Sn2NF (Pm)

The starting structure is that of SnO (Pmn2_1), with O replaced by equal parts of N and F in one ordered arrangement.

Method
The geometry is from rev-vdW-DF2 (VASP, 520 eV cutoff) under symmetry constraints. Single-point runs followed with the hybrid HSE06@PBE (GPAW) and GLLB-SC (GPAW).

Computing times, on virtual CPUs of a shared server
Method | k-points | One run
rev-vdW-DF2 (VASP) | 10×11×6 | not given
GLLB-SC (GPAW) | 10×11×6 | 2.8 min on 2 CPUs
HSE06@PBE (GPAW) | 5×6×4 | 4.6 min on 4 CPUs
One run is the wall time to compute the 4-atom cell from scratch, at fixed geometry with those k-points, plus any analysis of its bands, orbitals and charges, which differs between methods.

In rev-vdW-DF2, the valence edge lies off the points of symmetry and was only roughly located, which at times puts the hole mass 10% or more off.

Properties
Property | rev-vdW-DF2 | HSE06@PBE | GLLB-SC
Band gap (eV) | 0.38 | 0.92 | 1.10
Formation energy (eV/atom) | −0.644 | n/a | n/a
Volume per atom (Å³) | 20.52 | n/a | n/a
Harmonic-mean electron mass (m_e) | 0.299 | n/a | 0.337
Harmonic-mean hole mass (m_e) | 1.28 | n/a | 1.33

In rev-vdW-DF2 the gap is indirect; the valence edge is mainly N p and Sn p; the conduction edge is mainly Sn p.

Structure
{"space_group": "Pm (No. 6)", "abc_angstrom": [3.963, 3.392, 6.113], "angles": [90, 93.11, 90], "sites": [["N", "1a", 0.274, 0, 0.8885], ["F", "1b", 0.7945, 0.5, 0.151], ["Sn", "1a", 0.4108, 0, 0.2165], ["Sn", "1b", 0.0207, 0.5, 0.744]]}